Relaxed structures from a DFT study of SiGe (F-43m) with C on 0.926% of the Ge sites (2.2×10²⁰ cm⁻³); ordered alloy, periodic array of neutral dopants, at the undoped r2SCAN lattice

They can include metastable forms, forms that only their symmetry keeps from distorting, and reference structures, such as a clean host or a free molecule. Many lattices were held, and may come from another functional.

A doped cell (1 C, 107 Ge and 108 Si atoms), relaxed in r2SCAN on the undoped crystal's lattice:
216
Lattice="16.6404 0 0 0 16.6404 0 0 0 16.6404" pbc="T T T"
C 0 0 0
Ge 5.538 0 0
Ge 11.102 0 0
Ge 13.948 2.692 0.007
Ge 8.32 2.771 0
Ge 0 5.538 0
Ge 5.516 5.516 0.001
Ge 11.124 5.516 -0.001
Ge 2.771 8.32 0
Ge 8.32 8.32 0
Ge 13.87 8.32 0
Ge 0 11.102 0
Ge 5.516 11.124 -0.001
Ge 11.124 11.124 0.001
Ge 2.692 13.948 0.007
Ge 8.32 13.87 0
Si 1.167 1.167 1.167
Si 15.473 15.473 1.167
Si 6.93 1.384 1.384
Si 12.489 1.389 1.389
Si 4.107 4.107 1.382
Si 9.71 4.156 1.385
Si 15.252 4.152 1.389
Si 1.384 6.93 1.384
Si 6.919 6.919 1.383
Si 12.484 6.93 1.385
Si 4.156 9.71 1.385
Si 9.721 9.721 1.383
Si 15.256 9.711 1.384
Si 1.389 12.489 1.389
Si 6.93 12.484 1.385
Si 12.533 12.533 1.382
Si 4.152 15.252 1.389
Si 9.711 15.256 1.384
Ge 13.948 0.007 2.692
Ge 16.634 2.692 2.692
Ge 0.007 13.948 2.692
Ge 2.692 16.634 2.692
Ge 8.32 0 2.771
Ge 5.536 2.768 2.768
Ge 11.096 2.773 2.773
Ge 2.768 5.536 2.768
Ge 8.319 5.544 2.77
Ge 13.868 5.544 2.773
Ge 0 8.32 2.771
Ge 5.544 8.319 2.77
Ge 11.096 8.321 2.77
Ge 2.773 11.096 2.773
Ge 8.321 11.096 2.77
Ge 13.873 11.104 2.768
Ge 5.544 13.868 2.773
Ge 11.104 13.873 2.768
Si 4.107 1.382 4.107
Si 1.382 4.107 4.107
Si 15.258 12.533 4.107
Si 12.533 15.258 4.107
Si 9.71 1.385 4.156
Si 15.252 1.389 4.152
Si 6.928 4.156 4.156
Si 12.48 4.16 4.16
Si 4.156 6.928 4.156
Si 9.706 6.934 4.158
Si 15.255 6.93 4.156
Si 1.385 9.71 4.156
Si 6.934 9.706 4.158
Si 12.485 9.712 4.156
Si 4.16 12.48 4.16
Si 9.712 12.485 4.156
Si 1.389 15.252 4.152
Si 6.93 15.255 4.156
Ge 0 0 5.538
Ge 5.516 0.001 5.516
Ge 11.124 -0.001 5.516
Ge 2.768 2.768 5.536
Ge 8.319 2.77 5.544
Ge 13.868 2.773 5.544
Ge 0.001 5.516 5.516
Ge 5.545 5.545 5.545
Ge 11.093 5.547 5.547
Ge 2.77 8.319 5.544
Ge 8.32 8.32 5.546
Ge 13.87 8.321 5.544
Ge -0.001 11.124 5.516
Ge 5.547 11.093 5.547
Ge 11.095 11.095 5.545
Ge 2.773 13.868 5.544
Ge 8.321 13.87 5.544
Ge 13.873 13.873 5.536
Si 1.384 1.384 6.93
Si 6.919 1.383 6.919
Si 12.484 1.385 6.93
Si 4.156 4.156 6.928
Si 9.706 4.158 6.934
Si 15.255 4.156 6.93
Si 1.383 6.919 6.919
Si 6.933 6.933 6.933
Si 12.483 6.934 6.934
Si 4.158 9.706 6.934
Si 9.708 9.708 6.933
Si 15.258 9.721 6.919
Si 1.385 12.484 6.93
Si 6.934 12.483 6.934
Si 12.485 12.485 6.928
Si 4.156 15.255 6.93
Si 9.721 15.258 6.919
Si 15.256 15.256 6.93
Ge 2.771 0 8.32
Ge 8.32 0 8.32
Ge 13.87 0 8.32
Ge 0 2.771 8.32
Ge 5.544 2.77 8.319
Ge 11.096 2.77 8.321
Ge 2.77 5.544 8.319
Ge 8.32 5.546 8.32
Ge 13.87 5.544 8.321
Ge 0 8.32 8.32
Ge 5.546 8.32 8.32
Ge 11.094 8.32 8.32
Ge 2.77 11.096 8.321
Ge 8.32 11.094 8.32
Ge 13.87 11.096 8.319
Ge 0 13.87 8.32
Ge 5.544 13.87 8.321
Ge 11.096 13.87 8.319
Si 4.156 1.385 9.71
Si 9.721 1.383 9.721
Si 15.256 1.384 9.711
Si 1.385 4.156 9.71
Si 6.934 4.158 9.706
Si 12.485 4.156 9.712
Si 4.158 6.934 9.706
Si 9.708 6.933 9.708
Si 15.258 6.919 9.721
Si 1.383 9.721 9.721
Si 6.933 9.708 9.708
Si 12.483 9.706 9.706
Si 4.156 12.485 9.712
Si 9.706 12.483 9.706
Si 15.255 12.484 9.71
Si 1.384 15.256 9.711
Si 6.919 15.258 9.721
Si 12.484 15.255 9.71
Ge 0 0 11.102
Ge 5.516 -0.001 11.124
Ge 11.124 0.001 11.124
Ge 2.773 2.773 11.096
Ge 8.321 2.77 11.096
Ge 13.873 2.768 11.104
Ge -0.001 5.516 11.124
Ge 5.547 5.547 11.093
Ge 11.095 5.545 11.095
Ge 2.77 8.321 11.096
Ge 8.32 8.32 11.094
Ge 13.87 8.319 11.096
Ge 0.001 11.124 11.124
Ge 5.545 11.095 11.095
Ge 11.093 11.093 11.093
Ge 2.768 13.873 11.104
Ge 8.319 13.87 11.096
Ge 13.868 13.868 11.096
Si 1.389 1.389 12.489
Si 6.93 1.385 12.484
Si 12.533 1.382 12.533
Si 15.258 4.107 12.533
Si 4.16 4.16 12.48
Si 9.712 4.156 12.485
Si 1.385 6.93 12.484
Si 6.934 6.934 12.483
Si 12.485 6.928 12.485
Si 4.156 9.712 12.485
Si 9.706 9.706 12.483
Si 15.255 9.71 12.484
Si 1.382 12.533 12.533
Si 6.928 12.485 12.485
Si 12.48 12.48 12.48
Si 4.107 15.258 12.533
Si 9.71 15.255 12.484
Si 15.252 15.252 12.489
Ge 2.692 0.007 13.948
Ge 8.32 0 13.87
Ge 0.007 2.692 13.948
Ge 5.544 2.773 13.868
Ge 11.104 2.768 13.873
Ge 2.773 5.544 13.868
Ge 8.321 5.544 13.87
Ge 13.873 5.536 13.873
Ge 0 8.32 13.87
Ge 5.544 8.321 13.87
Ge 11.096 8.319 13.87
Ge 2.768 11.104 13.873
Ge 8.319 11.096 13.87
Ge 13.868 11.096 13.868
Ge 5.536 13.873 13.873
Ge 11.096 13.868 13.868
Ge 16.634 13.948 13.948
Ge 13.948 16.634 13.948
Si 4.152 1.389 15.252
Si 9.711 1.384 15.256
Si 12.533 4.107 15.258
Si 1.389 4.152 15.252
Si 6.93 4.156 15.255
Si 4.156 6.93 15.255
Si 9.721 6.919 15.258
Si 15.256 6.93 15.256
Si 1.384 9.711 15.256
Si 6.919 9.721 15.258
Si 12.484 9.71 15.255
Si 4.107 12.533 15.258
Si 9.71 12.484 15.255
Si 15.252 12.489 15.252
Si 6.93 15.256 15.256
Si 12.489 15.252 15.252
Si 15.473 1.167 15.473
Si 1.167 15.473 15.473
Ge 2.692 2.692 16.634
Ge 13.948 13.948 16.634
